Relaxed structures: Ta

Films of Ta with (110) faces were cut to different thicknesses. Each has the bulk's composition, and bare surfaces. The in-plane lattice was held at the bulk's, and all atoms relaxed.

The (110) surface of Ta (Im-3m), 7.0 Å film, relaxed in r2SCAN (VASP):
3
Lattice="2.8649 0 0 -0.955 2.7011 0 0 0 17.6416" pbc="T T F"
Ta 0.955 1.351 6.564
Ta 0 0 8.821
Ta 0.955 1.351 11.077

The (110) surface of Ta (Im-3m), 9.3 Å film, relaxed in r2SCAN (VASP):
4
Lattice="2.8649 0 0 -0.955 2.7011 0 0 0 19.9624" pbc="T T F"
Ta 0.955 1.351 6.583
Ta 0 0 8.814
Ta 0.955 1.351 11.148
Ta 0 0 13.38

The (110) surface of Ta (Im-3m), 11.6 Å film, relaxed in r2SCAN (VASP):
5
Lattice="2.8649 0 0 -0.955 2.7011 0 0 0 22.2831" pbc="T T F"
Ta 0.955 1.351 6.579
Ta 0 0 8.808
Ta 0.955 1.351 11.142
Ta 0 0 13.475
Ta 0.955 1.351 15.704

The (110) surface of Ta (Im-3m), 13.9 Å film, relaxed in r2SCAN (VASP):
6
Lattice="2.8649 0 0 -0.955 2.7011 0 0 0 24.6039" pbc="T T F"
Ta 0.955 1.351 6.561
Ta 0 0 8.794
Ta 0.955 1.351 11.136
Ta 0 0 13.468
Ta 0.955 1.351 15.81
Ta 0 0 18.043
